Relaxed structures: HfTaO4

In HfTaO4, a fraction x of the Hf atoms was replaced by Ti. Every composition used one cell of 12 atoms with 2 of these sites, and the atoms and the lattice relaxed.

TiTaO4 (P4/mmm), spin-polarized, relaxed in PBEsol (VASP):
{"group": "P4/mmm", "cell": {"a": 3.452, "c": 4.889}, "sites": [["O", "4i", 0, 0.5, 0.2536], ["Ta", "1d", 0.5, 0.5, 0.5], ["Ti", "1a", 0, 0, 0]]}
